Computed properties of Sc2PdAu3 (P4mm)

This crystal was built from Zr2PdAu3 (P4mm) by replacing Zr by Sc.

How was it computed?
The geometry is from r2SCAN (our DFT code, 500 eV cutoff) under symmetry constraints. Values from the hybrid HSE06 (our DFT code), PBEsol (our DFT code) and the machine-learned potential MACE-MPA-0 follow a separate relaxation.

Computing times, on virtual CPUs of a shared AMD EPYC server
Method | k-points | One run
r2SCAN (our DFT code) | 11×11×5 | 74 s on 1 CPU
PBEsol (our DFT code) | 11×11×5 | 31 s on 1 CPU
OFR2 (VASP) | 11×11×5 | not given
r2SCAN+SOC (our DFT code) | 11×11×5 | 2.5 min on 1 CPU
HSE06 (our DFT code) | 9×9×4 | 48 s on 6 CPUs
MACE-MPA-0 | n/a | under 1 s on 1 CPU
One run is the wall time to compute the 6-atom cell from scratch, at fixed geometry with those k-points, plus any analysis of its bands, orbitals and charges, which differs between methods.

HSE06 tends to make a metal's bands too wide and its moments too large, so a GGA is often nearer to measurement. The density of states is a broadened average over interpolated bands, and can be 20% or more from the value at the Fermi level itself.

Where are the atoms?
The crystal is tetragonal (P4mm). Its primitive cell in extended XYZ format, in Å:
6
Lattice="3.5135 0 0 0 3.5135 0 0 0 8.7278" pbc="T T T"
Sc 0 0 0.004
Sc 1.757 1.757 4.27
Pd 0 0 2.908
Au 0 0 5.723
Au 1.757 1.757 1.415
Au 1.757 1.757 7.28

What does the calculation predict?
Formation energy (eV/atom): r2SCAN gives −0.892, HSE06 gives −0.915, PBEsol gives −0.853, MACE-MPA-0 gives −0.843
Volume per atom (Å³): r2SCAN gives 17.96, HSE06 gives 18.01, PBEsol gives 17.49, MACE-MPA-0 gives 18.53
Bulk modulus (GPa): HSE06 gives 127, PBEsol gives 139, MACE-MPA-0 gives 119
Density of states at E_F (states/eV per atom): r2SCAN gives 0.44, HSE06 gives 0.39, PBEsol gives 0.46
Shear modulus (GPa): PBEsol gives 53, MACE-MPA-0 gives 54
Highest phonon at Γ (cm⁻¹): r2SCAN gives 240, HSE06 gives 238, PBEsol gives 246, MACE-MPA-0 gives 217

It has no band gap in r2SCAN. It has none in HSE06 either.

What is known of its stability?
At 0 K, r2SCAN finds no imaginary vibration at the zone centre.